Relaxed structures: HgBe3S4

The amount of Ga in HgBe3S4 was varied, by putting it in place of one Be atom (site 1 of 3) in cells of 32 and 16 atoms. In each cell the atoms and the lattice relaxed.

Ga substituting for Be (site 1 of 3) in HgBe3S4 (Cm), 8.33% Ga, relaxed in PBE (Quantum ESPRESSO):
32
Lattice="0 7.2385 0 3.0312 -3.6192 -5.5762 -11.0213 -3.6192 -5.667" pbc="T T T"
S -6.436 -1.81 -9.315
S -6.144 -5.429 -9.212
Be -6.208 -3.593 -8.005
Be -6.208 -0.026 -8.005
Hg -2.93 1.81 -7.458
Hg -2.821 -1.81 -7.423
Hg -9.875 -3.628 -7.333
Hg -9.875 0.008 -7.333
S -4.49 -3.587 -6.82
S -4.49 -0.032 -6.82
S -7.654 -3.623 -6.336
S -7.654 0.004 -6.336
S -0.742 1.81 -6.333
S -0.672 -1.81 -6.249
Be -7.553 -1.81 -5.124
Be -0.74 0.052 -5.101
Be -7.628 1.81 -5.13
Be -0.74 3.568 -5.101
Be -4.516 -0.002 -4.752
Be 2.368 1.81 -4.75
Be -4.516 3.621 -4.752
Ga 2.468 -1.81 -4.581
S -5.579 -1.81 -4.34
S -5.62 1.81 -4.334
S 1.184 0.194 -4.205
S 1.184 3.425 -4.205
S -2.52 0.001 -3.7
S -2.52 3.618 -3.7
Be -2.375 1.81 -2.442
Be -2.36 5.429 -2.414
S -0.585 1.81 -1.373
S -0.571 5.429 -1.245

Ga substituting for Be (site 1 of 3) in HgBe3S4 (Cm), 16.7% Ga, relaxed in PBE (Quantum ESPRESSO):
16
Lattice="-4.1277 1.8659 -5.685 7.1258 1.8006 0.1188 0.0309 -7.324 0.0223" pbc="T T T"
Be -0.668 -3.703 -5.088
Be -0.803 0.059 -5.13
Be 2.356 1.847 -4.758
Ga 2.48 -1.794 -4.545
S 1.139 0.219 -4.277
S 1.243 -3.83 -4.196
S -2.571 0.001 -3.742
S -2.259 -3.665 -3.611
Be 4.813 -3.712 -2.324
Be 4.84 -0.009 -2.304
Hg 1.164 0.034 -1.75
Hg 1.171 -3.658 -1.64
S -0.545 -5.501 -1.342
S -0.51 -1.803 -1.254
S 3.355 -0.023 -0.683
S 3.4 -3.691 -0.608
